Crystal record: ZnSiSe3 (Cm)

The starting structure is that of As2Se3 (C2/m), with As replaced by equal parts of Zn and Si in one ordered arrangement.

How was it computed?
rVV10: plane-wave DFT (our DFT code), gave the structure
HSE06@PBE: hybrid DFT (GPAW), at the rVV10 geometry
r2SCAN+rVV10: meta-GGA DFT (our DFT code), at the rVV10 geometry

Computing times, on virtual CPUs of a shared Intel Xeon (Granite Rapids) server
Method | k-points | One run
rVV10 (our DFT code) | 7×7×3 | 3.3 min on 1 CPU
r2SCAN+rVV10 (our DFT code) | 7×7×3 | 4.9 min on 1 CPU
HSE06@PBE (GPAW) | 4×4×2 | not given
One run is the wall time to compute the 10-atom cell from scratch, at fixed geometry with those k-points, plus any analysis of its bands, orbitals and charges, which differs between methods.

A machine-learned potential finds that this structure, once disturbed, distorts and gains at least 11 meV per atom. In r2SCAN+rVV10, the conduction edge lies off the points of symmetry and was only roughly located, which at times puts the electron mass 10% or more off. The geometry comes from the rVV10 functional, which tends to make lattice constants too large, by up to about 3%.

Where are the atoms?
The crystal is monoclinic (Cm). Its primitive cell in POSCAR format:
ZnSiSe3
1.0
0 -3.6234 0
-7.3883 1.8117 -0.5895
-0.1342 0 -9.2131
Si Zn Se
2 2 6
Direct
0.3725 0.7451 0.5491
0.1378 0.2757 0.0933
0.6992 0.3984 0.4264
0.7953 0.5906 0.8475
0.9466 0.8932 0.6895
0.1013 0.2026 0.3431
0.2241 0.4482 0.662
0.8641 0.7281 0.3594
0.5652 0.1304 0.989
0.2939 0.5877 0.0408

Zn has 5 Se at 2.46 to 2.88 Å.

What does the calculation predict?
Band gap (eV): rVV10 gives 0.35, HSE06@PBE gives 1.18, r2SCAN+rVV10 gives 0.68
Formation energy (eV/atom): rVV10 gives −0.337
Volume per atom (Å³): rVV10 gives 24.64
Harmonic-mean electron mass (m_e): r2SCAN+rVV10 gives 0.998
Harmonic-mean hole mass (m_e): r2SCAN+rVV10 gives 0.54

In rVV10 the gap is direct; the valence edge is mainly Se p; the conduction edge is mainly Se p and Si s.